Crystal record: ZrGaS (P4/nmm)

ZrGaS was built from ZrGaSe (P4/nmm) by replacing Se by S.

We optimised the atoms and lattice with plane-wave r2SCAN in VASP, keeping the symmetry. We then ran the hybrid HSE06 (VASP) on the result. For comparison we relaxed it with PBEsol (VASP) and the machine-learned potential MACE-MPA-0.

Computing times, on virtual CPUs of a shared Intel Xeon server
Method | k-points | One run
r2SCAN (VASP) | 10×10×4 | 3.7 min on 1 CPU
PBEsol (VASP) | 10×10×4 | 73 s on 1 CPU
mBEEF (VASP) | 10×10×4 | 4.3 min on 1 CPU
HSE06 (VASP) | 8×8×4 | 5.8 min on 16 CPUs
sX-LDA (VASP) | 8×8×4 | 10 min on 16 CPUs
MACE-MPA-0 | n/a | under 1 s on 1 CPU
One run is the wall time to compute the 6-atom cell from scratch, at fixed geometry with those k-points, plus any analysis of its bands, orbitals and charges, which differs between methods. HSE06 (VASP) takes its exact exchange from every second k-point along each axis. sX-LDA (VASP) takes its exact exchange from every second k-point along each axis.

r2SCAN: This metal's shear constants change too much with the k-mesh or smearing to give. The formation energy's elemental references include the S8 molecule. HSE06 tends to make a metal's bands too wide and its moments too large, so a GGA is often nearer to measurement. The density of states is a broadened average over interpolated bands, and can be 20% or more from the value at the Fermi level itself.

The crystal is tetragonal (P4/nmm). Its primitive cell in extended XYZ format, in Å:
6
Lattice="3.5873 0 0 0 3.5873 0 0 0 8.3478" pbc="T T T"
Ga 0 0 0
Ga 1.794 1.794 0
S 1.794 0 5.171
S 0 1.794 3.177
Zr 1.794 0 2.371
Zr 0 1.794 5.977

Property | Method and value
Formation energy (eV/atom) | r2SCAN gives −1.250, PBEsol gives −1.182, MACE-MPA-0 gives −1.072
Volume per atom (Å³) | r2SCAN gives 17.90, PBEsol gives 17.37, MACE-MPA-0 gives 17.87
Bulk modulus (GPa) | r2SCAN gives 122, PBEsol gives 125, MACE-MPA-0 gives 127
Density of states at E_F (states/eV per atom) | r2SCAN gives 0.39, HSE06 gives 0.20, PBEsol gives 0.44
Highest phonon at Γ (cm⁻¹) | PBEsol gives 320, MACE-MPA-0 gives 296

It has no band gap in r2SCAN, and the states at the Fermi level are mainly Zr d and Ga p. It has none in HSE06 or sX-LDA either.

At 0 K, PBEsol finds no imaginary vibration at the zone centre.